Relaxed structures: Al2SiO5

In Al2SiO5, every Si atom was replaced by Ti or Sn. Each began in the structure of Al2SiO5, and the atoms and the lattice relaxed within its symmetry.

Al2SiO5 (Pnnm), relaxed in HSE06 (VASP):
{"group": "Pnnm", "cell": {"a": 7.79, "b": 7.895, "c": 5.556}, "sites": [["Al", "4e", 0, 0, 0.242], ["Al", "4g", 0.1297, 0.3613, 0], ["O", "4g", 0.0761, 0.1369, 0.5], ["O", "4g", 0.0763, 0.1374, 0], ["O", "4g", 0.1026, 0.5996, 0], ["O", "8h", 0.23, 0.8663, 0.2396], ["Si", "4g", 0.2456, 0.7482, 0]]}

Al2TiO5 (Pnnm), unstable to distortion according to a learned potential, relaxed in HSE06 (VASP):
{"group": "Pnnm", "cell": {"a": 7.834, "b": 8.201, "c": 5.812}, "sites": [["Al", "4e", 0, 0, 0.2481], ["Al", "4g", 0.1301, 0.365, 0], ["O", "4g", 0.0607, 0.1415, 0], ["O", "4g", 0.0682, 0.1372, 0.5], ["O", "4g", 0.0974, 0.5957, 0], ["O", "8h", 0.226, 0.8839, 0.2601], ["Ti", "4g", 0.2411, 0.7623, 0]]}

Al2TiO5 (Pnnm), unstable to distortion according to a learned potential, relaxed in PBEsol (VASP):
{"group": "Pnnm", "cell": {"a": 7.833, "b": 8.21, "c": 5.835}, "sites": [["Al", "4e", 0, 0, 0.2479], ["Al", "4g", 0.1302, 0.3644, 0], ["O", "4g", 0.061, 0.1418, 0], ["O", "4g", 0.0674, 0.1383, 0.5], ["O", "4g", 0.0984, 0.5951, 0], ["O", "8h", 0.2245, 0.8849, 0.2607], ["Ti", "4g", 0.2414, 0.7636, 0]]}

Al2SnO5 (Pnnm), unstable to distortion according to a learned potential, relaxed in PBEsol (VASP):
{"group": "Pnnm", "cell": {"a": 8.076, "b": 8.432, "c": 5.907}, "sites": [["Al", "4e", 0, 0, 0.2507], ["Al", "4g", 0.1294, 0.3716, 0], ["O", "4g", 0.0567, 0.1341, 0.5], ["O", "4g", 0.0575, 0.1416, 0], ["O", "4g", 0.0898, 0.5936, 0], ["O", "8h", 0.2272, 0.8971, 0.268], ["Sn", "4g", 0.2424, 0.7654, 0]]}

Al2SnO5 (Pnnm), unstable to distortion according to a learned potential, relaxed in r2SCAN (VASP):
{"group": "Pnnm", "cell": {"a": 8.052, "b": 8.439, "c": 5.889}, "sites": [["Al", "4e", 0, 0, 0.2508], ["Al", "4g", 0.1293, 0.3731, 0], ["O", "4g", 0.0572, 0.1334, 0.5], ["O", "4g", 0.0573, 0.1414, 0], ["O", "4g", 0.0897, 0.5943, 0], ["O", "8h", 0.2279, 0.8969, 0.268], ["Sn", "4g", 0.2426, 0.7654, 0]]}

Al2TiO5 (Pnnm), held on the lattice of Al2SiO5, relaxed in HSE06 (VASP):
{"group": "Pnnm", "cell": {"a": 7.79, "b": 7.895, "c": 5.556}, "sites": [["Al", "4e", 0, 0, 0.2482], ["Al", "4g", 0.1286, 0.3653, 0], ["O", "4g", 0.0582, 0.1465, 0.5], ["O", "4g", 0.0688, 0.1416, 0], ["O", "4g", 0.0975, 0.5975, 0], ["O", "8h", 0.2238, 0.8919, 0.2608], ["Ti", "4g", 0.246, 0.7636, 0]]}

Al2TiO5 (Pnnm), held on the lattice of Al2SiO5, relaxed in PBEsol (VASP):
{"group": "Pnnm", "cell": {"a": 7.798, "b": 7.918, "c": 5.584}, "sites": [["Al", "4e", 0, 0, 0.248], ["Al", "4g", 0.1286, 0.3646, 0], ["O", "4g", 0.0573, 0.1472, 0.5], ["O", "4g", 0.069, 0.1415, 0], ["O", "4g", 0.0983, 0.597, 0], ["O", "8h", 0.2229, 0.8926, 0.2613], ["Ti", "4g", 0.2465, 0.7647, 0]]}

Al2TiO5 (Pnnm), held on the lattice of Al2SiO5, relaxed in r2SCAN (VASP):
{"group": "Pnnm", "cell": {"a": 7.783, "b": 7.892, "c": 5.558}, "sites": [["Al", "4e", 0, 0, 0.2479], ["Al", "4g", 0.1285, 0.3652, 0], ["O", "4g", 0.0562, 0.1471, 0.5], ["O", "4g", 0.0696, 0.1416, 0], ["O", "4g", 0.0975, 0.5974, 0], ["O", "8h", 0.2234, 0.8936, 0.2616], ["Ti", "4g", 0.247, 0.7645, 0]]}
